Relaxed structures: La6Te3SeS2

Films of La6Te3SeS2 with (010) faces were cut to different thicknesses. Each has the bulk's composition, and bare surfaces. Indices refer to the conventional cell of the ordered crystal (C2/m). On the hexagonal axes of the simpler crystal in which S and Se aren't told apart, (010) is of the type {11-20}. The in-plane lattice was held at the bulk's, and all atoms relaxed.

La6Te3SeS2 (C2/m), relaxed in PBEsol (Quantum ESPRESSO):
{"group": "C2/m", "cell": {"a": 7.45, "b": 12.91, "c": 7.62, "beta": 109.02}, "sites": [["La", "4i", 0.229, 0, 0.7133], ["La", "8j", 0.2431, 0.3291, 0.7162], ["S", "4h", 0, 0.1672, 0.5], ["Se", "2d", 0, 0.5, 0.5], ["Te", "2a", 0, 0, 0], ["Te", "4g", 0, 0.3367, 0]]}

The (010) surface of La6Te3SeS2 (C2/m), 6.4 Å film, relaxed in r2SCAN (VASP):
12
Lattice="7.7312 -0.0064 0 -2.4608 7.1515 0 0 0 17.4094" pbc="T T F"
Te 0 0 6.28
La 4.943 1.806 6.721
S 2.635 3.573 6.696
La 0.327 5.34 6.721
Se 3.866 -0.003 8.705
La 1.434 1.778 8.705
Te -1.23 3.576 8.705
La 3.836 5.367 8.705
La 4.943 1.806 10.689
S 2.635 3.573 10.714
La 0.327 5.34 10.689
Te 0 0 11.129

The (010) surface of La6Te3SeS2 (C2/m), 6.4 Å film, relaxed in PBEsol (Quantum ESPRESSO):
12
Lattice="7.62 -0.0048 0 -2.4239 7.0443 0 0 0 17.4094" pbc="T T F"
Te 0 0 6.306
La 4.871 1.774 6.73
S 2.598 3.52 6.713
La 0.325 5.266 6.73
Se 3.81 -0.002 8.705
La 1.41 1.749 8.705
Te -1.212 3.522 8.705
La 3.786 5.29 8.705
La 4.871 1.774 10.679
S 2.598 3.52 10.697
La 0.325 5.266 10.679
Te 0 0 11.104

The (010) surface of La6Te3SeS2 (C2/m), 12.9 Å film, relaxed in r2SCAN (VASP):
24
Lattice="7.7312 -0.0064 0 -2.4608 7.1515 0 0 0 23.8574" pbc="T T F"
Te 0 0 6.245
S 2.635 3.573 6.537
La 4.93 1.769 6.662
La 0.34 5.376 6.662
La 1.497 1.846 8.575
La 3.773 5.299 8.575
Se 3.866 -0.003 8.685
Te -1.23 3.576 8.67
Te 0 0 10.815
La 4.951 1.721 10.842
S 2.635 3.573 10.823
La 0.32 5.424 10.842
S 3.866 -0.003 13.035
La 1.55 1.848 13.015
Te -1.23 3.576 13.043
La 3.72 5.297 13.015
Te 0 0 15.187
Se 2.635 3.573 15.172
La 5.003 1.723 15.283
La 0.267 5.422 15.283
La 1.571 1.8 17.196
La 3.7 5.345 17.196
S 3.866 -0.003 17.32
Te -1.23 3.576 17.612

The (010) surface of La6Te3SeS2 (C2/m), 12.9 Å film, relaxed in PBEsol (Quantum ESPRESSO):
24
Lattice="7.62 -0.0048 0 -2.4239 7.0443 0 0 0 23.8574" pbc="T T F"
Te 0 0 6.346
S 2.598 3.52 6.625
La 4.879 1.763 6.748
La 0.317 5.276 6.748
Se 3.81 -0.002 8.733
La 1.464 1.823 8.652
Te -1.212 3.522 8.749
La 3.732 5.216 8.652
Te 0 0 10.833
S 2.598 3.52 10.84
La 4.89 1.702 10.876
La 0.306 5.338 10.876
S 3.81 -0.002 13.018
La 1.518 1.816 12.981
Te -1.212 3.522 13.025
La 3.678 5.224 12.981
Te 0 0 15.109
Se 2.598 3.52 15.125
La 4.944 1.694 15.206
La 0.252 5.345 15.206
La 1.529 1.754 17.11
La 3.668 5.285 17.11
S 3.81 -0.002 17.232
Te -1.212 3.522 17.511

The (010) surface of La6Te3SeS2 (C2/m), 19.3 Å film, relaxed in r2SCAN (VASP):
36
Lattice="7.7312 -0.0064 0 -2.4608 7.1515 0 0 0 30.3055" pbc="T T F"
Te 0 0 6.194
S 2.635 3.573 6.48
La 4.923 1.76 6.59
La 0.347 5.385 6.59
La 1.502 1.849 8.524
La 3.769 5.296 8.524
Se 3.866 -0.003 8.63
Te -1.23 3.576 8.606
Te 0 0 10.768
La 4.942 1.725 10.798
S 2.635 3.573 10.754
La 0.328 5.42 10.798
S 3.866 -0.003 12.938
La 1.567 1.851 12.949
La 3.703 5.294 12.949
Te -1.23 3.576 13.006
Te 0 0 15.153
La 4.943 1.636 15.153
Se 2.635 3.573 15.153
La 0.328 5.509 15.153
Te -1.23 3.576 17.299
S 3.866 -0.003 17.367
La 1.567 1.851 17.357
La 3.703 5.294 17.357
Te 0 0 19.537
La 4.942 1.725 19.507
La 0.328 5.42 19.507
S 2.635 3.573 19.551
Se 3.866 -0.003 21.676
Te -1.23 3.576 21.7
La 1.502 1.849 21.782
La 3.769 5.296 21.782
La 4.923 1.76 23.716
La 0.347 5.385 23.716
S 2.635 3.573 23.825
Te 0 0 24.111

The (010) surface of La6Te3SeS2 (C2/m), 19.3 Å film, relaxed in PBEsol (Quantum ESPRESSO):
36
Lattice="7.62 -0.0048 0 -2.4239 7.0443 0 0 0 30.3055" pbc="T T F"
Te 0 0 6.346
S 2.598 3.52 6.613
La 4.872 1.766 6.739
La 0.324 5.274 6.739
Se 3.81 -0.002 8.73
La 1.471 1.826 8.651
Te -1.212 3.522 8.743
La 3.725 5.214 8.651
Te 0 0 10.839
S 2.598 3.52 10.832
La 4.884 1.705 10.885
La 0.312 5.334 10.885
S 3.81 -0.002 12.982
La 1.532 1.815 12.974
Te -1.212 3.522 13.049
La 3.664 5.224 12.974
Te 0 0 15.153
La 4.887 1.619 15.153
Se 2.598 3.52 15.153
La 0.309 5.421 15.153
S 3.81 -0.002 17.323
La 1.532 1.815 17.331
Te -1.212 3.522 17.256
La 3.664 5.224 17.331
La 4.884 1.705 19.421
La 0.312 5.334 19.421
Te 0 0 19.467
S 2.598 3.52 19.474
Se 3.81 -0.002 21.575
Te -1.212 3.522 21.562
La 1.471 1.826 21.654
La 3.725 5.214 21.654
La 4.872 1.766 23.567
La 0.324 5.274 23.567
S 2.598 3.52 23.692
Te 0 0 23.959
